Orthorhombic Au2Ag7In3 from first principles

Au2Ag7In3 was built from Au2Ag7Sn3 (Amm2; itself made from Ag3Sn by substitution) by replacing Sn by In.

Method
PBEsol: plane-wave DFT (VASP), gave the structure
PET-MAD-S 1.6: machine-learned potential, relaxed for itself

Computing times, on virtual CPUs of a shared server
Method | k-points | Work | Runs | Total CPU time
PBEsol (VASP) | 10×10×3 | 4 cells of 12 atoms, relaxed | 41 | 5.6 h
r2SCAN (VASP) | 10×10×3 | 4 cells of 12 atoms, fixed geometry | 13 | 1.7 h
PET-MAD-S 1.6 | n/a | 4 cells of 12 atoms, relaxed, some with phonons and elastic constants | 317 | 4 min
This crystal was computed as one of a series. A total includes any relaxation, mostly from another method's geometry, and further runs for band edges, spin states, other properties or references, whose cells and meshes can differ.

The density of states is a broadened average over interpolated bands, and can be 20% or more from the value at the Fermi level itself.

Structure
The crystal is orthorhombic (Amm2). Its primitive cell in POSCAR format:
Au2Ag7In3
1.0
2.9813 0 0
-1.4906 0 -7.8458
0 9.2974 0
Ag In Au
7 3 2
Direct
0.0012 0.0024 0.5
0.1104 0.2208 0.2575
0.1104 0.2208 0.7425
0.6678 0.3356 0.5
0.333 0.6661 0.5
0.4447 0.8895 0.2579
0.4447 0.8895 0.7421
0.9999 0.9999 0
0.6664 0.3327 0
0.3337 0.6675 0
0.7771 0.5543 0.2535
0.7771 0.5543 0.7465

Properties
Formation energy (eV/atom): PBEsol gives −0.004, PET-MAD-S 1.6 gives 0.003
Volume per atom (Å³): PBEsol gives 18.12, PET-MAD-S 1.6 gives 18.90
Bulk modulus (GPa): PET-MAD-S 1.6 gives 74
Density of states within 0.4 eV of E_F (states/eV per atom): PBEsol gives 0.25

It has no band gap in PBEsol.

Stability
At 0 K, PET-MAD-S 1.6 finds no imaginary vibration in a supercell of 48 atoms.